Monoclinic Fe6IrRh2Au3 from first principles

Fe6IrRh2Au3 was built from Fe2RhAu (P4/mmm) by replacing 33.3% of the Rh by Ir in an ordered pattern.

Our DFT code relaxed the cell in r2SCAN, with our DFT code's soft PAW datasets, plane waves to 500 eV, Gaussian smearing of 0.1 eV. A copy was also relaxed with the hybrid HSE06 (our DFT code) and PBEsol (our DFT code).

Computing times, on virtual CPUs of a shared Intel Xeon server
Method | k-points | One run
r2SCAN (our DFT code) | 7×7×5 | 4.6 min on 2 CPUs
PBEsol (our DFT code) | 7×7×5 | 2.2 min on 2 CPUs
MS-B86bl (VASP) | 7×7×5 | not given
r2SCAN (our DFT code, second run) | 7×7×5 | 3.5 min on 2 CPUs
HSE06 (our DFT code) | 7×7×5 | 4.1 min on 16 CPUs
PBEsol+DMFT (w2dynamics) | 8×8×6 | not given
One run is the wall time to compute the 12-atom cell from scratch, at fixed geometry with those k-points, plus any analysis of its bands, orbitals and charges, which differs between methods. DMFT's k-points and times are for primitive cells, which can have fewer atoms, and one run covers its bands and all the iterations of its loop.

r2SCAN tends to overstate a metal's moments. HSE06 tends to make a metal's bands too wide and its moments too large, so a GGA is often nearer to measurement. Bulk Fe6IrRh2Au3 was computed with parallel spins. At its relaxed geometry under PBEsol, the lower of two antiparallel starts ends about 30 meV per magnetic atom higher, and no other order was tried.

Property | r2SCAN | HSE06 | PBEsol
Formation energy (eV/atom) | −0.035 | −0.224 | 0.090
Spin moment per atom (μB) | 1.81 | 1.94 | 1.61
Volume per atom (Å³) | 14.11 | 14.50 | 13.53
Bulk modulus (GPa) | n/a | n/a | 201

It has no band gap in r2SCAN, and the states at the Fermi level are mainly Fe d. It has none in HSE06 either. Dynamical mean-field theory (PBEsol+DMFT in w2dynamics; U = 6.6 eV and J = 0.82 eV on Fe d; U = 4.5 eV and J = 0.67 eV on Rh d) describes the paramagnet at 600 K. Such results depend on U and J. The paramagnet is a bad metal, in which d electrons of Fe scatter too strongly to form quasiparticles, so it has no mass enhancement. It has unscreened d moments of up to 2.7 μB.

At 0 K, r2SCAN finds no imaginary vibration at the zone centre. Its r2SCAN energy of mixing from Fe2RhAu and Fe2IrAu in the P4/mmm structure is −8 meV/atom.

The crystal is monoclinic (C2/m). Its primitive cell in POSCAR format:
Fe6IrRh2Au3
1.0
3.9017 -0.011 3.6822
-0.011 3.9017 3.6822
-3.9165 -3.9165 3.7088
Fe Ir Rh Au
6 1 2 3
Direct
0 0.5 0
0.3365 0.8561 0.3203
0.6635 0.1439 0.6797
0.5 0 0
0.8561 0.3365 0.3203
0.1439 0.6635 0.6797
0 0 0
0.3518 0.3518 0.3522
0.6482 0.6482 0.6478
0.1596 0.1596 0.6623
0.5 0.5 0
0.8404 0.8404 0.3377